Tetragonal Ag2CuAlSe4 from first principles

The starting structure is a calculated one from the Alexandria database (agm004786356).

We optimised the atoms and lattice with plane-wave r2SCAN in VASP, keeping the symmetry. We then ran the hybrid HSE06 (VASP) on the result. For comparison we relaxed it with PBEsol (VASP).

Computing times, on virtual CPUs of a shared Intel Xeon server
Method | k-points | One run
r2SCAN (VASP) | 8×8×8 | not given
r2SCAN (GPAW) | 8×8×8 | 5.6 min on 8 CPUs
PBEsol (VASP) | 8×8×8 | not given
mTASK (VASP) | 8×8×8 | not given
HSE06 (VASP) | 6×6×6 | not given
PBEsol+DMFT (w2dynamics) | 6×6×6 | not given
One run is the wall time to compute the 8-atom cell from scratch, at fixed geometry with those k-points, plus any analysis of its bands, orbitals and charges, which differs between methods. HSE06 (VASP) takes its exact exchange from every second k-point along each axis. DMFT's k-points and times are for primitive cells, which can have fewer atoms, and one run covers its bands and all the iterations of its loop.

HSE06 tends to make a metal's bands too wide and its moments too large, so a GGA is often nearer to measurement. The density of states is a broadened average over interpolated bands, and can be 20% or more from the value at the Fermi level itself. The k-mesh alone can make changes of about 3% in the density of states, so its trend here is hardly resolved.

The crystal is tetragonal (I-4). Its primitive cell in JSON:
{"lattice_angstrom": [[5.5886, 0.0, 4.1215], [5.5886, 0.0, -4.1215], [-5.5886, 4.1215, 0.0]], "species": ["Al", "Cu", "Se", "Se", "Se", "Se", "Ag", "Ag"], "fractional": [[0.75, 0.25, 0.5], [0.5, 0.5, 0.0], [0.4059, 0.8735, 0.0302], [0.1265, 0.1567, 0.5324], [0.8433, 0.3757, 0.9698], [0.6243, 0.5941, 0.4676], [0.0, 0.0, 0.0], [0.25, 0.75, 0.5]]}

Property | Method and value
Formation energy (eV/atom) | r2SCAN gives −0.386, PBEsol gives −0.272
Volume per atom (Å³) | r2SCAN gives 23.73, PBEsol gives 23.17
Density of states at E_F (states/eV per atom) | r2SCAN gives 0.77, HSE06 gives 0.64, PBEsol gives 0.72

It has no band gap in r2SCAN, and the states at the Fermi level are mainly Se p, Cu d and Ag d. It has none in HSE06 either. Dynamical mean-field theory (PBEsol+DMFT in w2dynamics; U = 9.4 eV and J = 0.98 eV on Cu d; a static U of 3 eV on Se p) describes the paramagnet at 600 K. Such results depend on U and J, and some true Mott insulators stay metals. The paramagnet is a Fermi liquid. It has a mass enhancement of 1.0 and no large unscreened d moment.

At 0 K, the machine-learned potential PET-MAD-S 1.6 finds no imaginary vibration in a supercell of 64 atoms.